Relaxed structures: Fe5Co2Pd2Ni

A uniaxial stress strained Fe5Co2Pd2Ni along [100]. Positive strain is tensile. Indices refer to the conventional cell of the ordered crystal (Amm2). The atoms and the rest of the lattice relaxed, so that the only stress is the imposed one.

Fe5Co2Pd2Ni (Amm2), -2% uniaxial strain along [100], spin-polarized, relaxed in PBEsol (VASP):
{"group": "Amm2", "cell": {"a": 2.633, "b": 4.165, "c": 21.601}, "sites": [["Co", "2b", 0.5, 0, 0.3095], ["Co", "2b", 0.5, 0, 0.9012], ["Fe", "2a", 0, 0, 0.0011], ["Fe", "2a", 0, 0, 0.2191], ["Fe", "2a", 0, 0, 0.3977], ["Fe", "2a", 0, 0, 0.5805], ["Fe", "2a", 0, 0, 0.8026], ["Ni", "2b", 0.5, 0, 0.4869], ["Pd", "2b", 0.5, 0, 0.1105], ["Pd", "2b", 0.5, 0, 0.691]]}

Fe5Co2Pd2Ni (Amm2), -1% uniaxial strain along [100], spin-polarized, relaxed in PBEsol (VASP):
{"group": "Amm2", "cell": {"a": 2.66, "b": 4.153, "c": 21.513}, "sites": [["Co", "2b", 0.5, 0, 0.3093], ["Co", "2b", 0.5, 0, 0.9011], ["Fe", "2a", 0, 0, 0.0008], ["Fe", "2a", 0, 0, 0.219], ["Fe", "2a", 0, 0, 0.3977], ["Fe", "2a", 0, 0, 0.5806], ["Fe", "2a", 0, 0, 0.8028], ["Ni", "2b", 0.5, 0, 0.487], ["Pd", "2b", 0.5, 0, 0.1103], ["Pd", "2b", 0.5, 0, 0.6914]]}

Fe5Co2Pd2Ni (Amm2), +1% uniaxial strain along [100], spin-polarized, relaxed in PBEsol (VASP):
{"group": "Amm2", "cell": {"a": 2.714, "b": 4.127, "c": 21.341}, "sites": [["Co", "2b", 0.5, 0, 0.3091], ["Co", "2b", 0.5, 0, 0.901], ["Fe", "2a", 0, 0, 0.0004], ["Fe", "2a", 0, 0, 0.2188], ["Fe", "2a", 0, 0, 0.3979], ["Fe", "2a", 0, 0, 0.5807], ["Fe", "2a", 0, 0, 0.8031], ["Ni", "2b", 0.5, 0, 0.4871], ["Pd", "2b", 0.5, 0, 0.1099], ["Pd", "2b", 0.5, 0, 0.692]]}

Fe5Co2Pd2Ni (Amm2), +2% uniaxial strain along [100], spin-polarized, relaxed in PBEsol (VASP):
{"group": "Amm2", "cell": {"a": 2.74, "b": 4.114, "c": 21.253}, "sites": [["Co", "2b", 0.5, 0, 0.309], ["Co", "2b", 0.5, 0, 0.901], ["Fe", "2a", 0, 0, 0.0002], ["Fe", "2a", 0, 0, 0.2187], ["Fe", "2a", 0, 0, 0.398], ["Fe", "2a", 0, 0, 0.5808], ["Fe", "2a", 0, 0, 0.8032], ["Ni", "2b", 0.5, 0, 0.4872], ["Pd", "2b", 0.5, 0, 0.1096], ["Pd", "2b", 0.5, 0, 0.6923]]}

Fe5Co2Pd2Ni (Amm2), +2% uniaxial strain along [100], other dimensions held, spin-polarized, relaxed in PBEsol (VASP):
{"group": "Amm2", "cell": {"a": 2.74, "b": 4.14, "c": 21.426}, "sites": [["Co", "2b", 0.5, 0, 0.309], ["Co", "2b", 0.5, 0, 0.901], ["Fe", "2a", 0, 0, 0.0002], ["Fe", "2a", 0, 0, 0.2188], ["Fe", "2a", 0, 0, 0.3979], ["Fe", "2a", 0, 0, 0.5807], ["Fe", "2a", 0, 0, 0.8033], ["Ni", "2b", 0.5, 0, 0.4871], ["Pd", "2b", 0.5, 0, 0.1098], ["Pd", "2b", 0.5, 0, 0.6922]]}
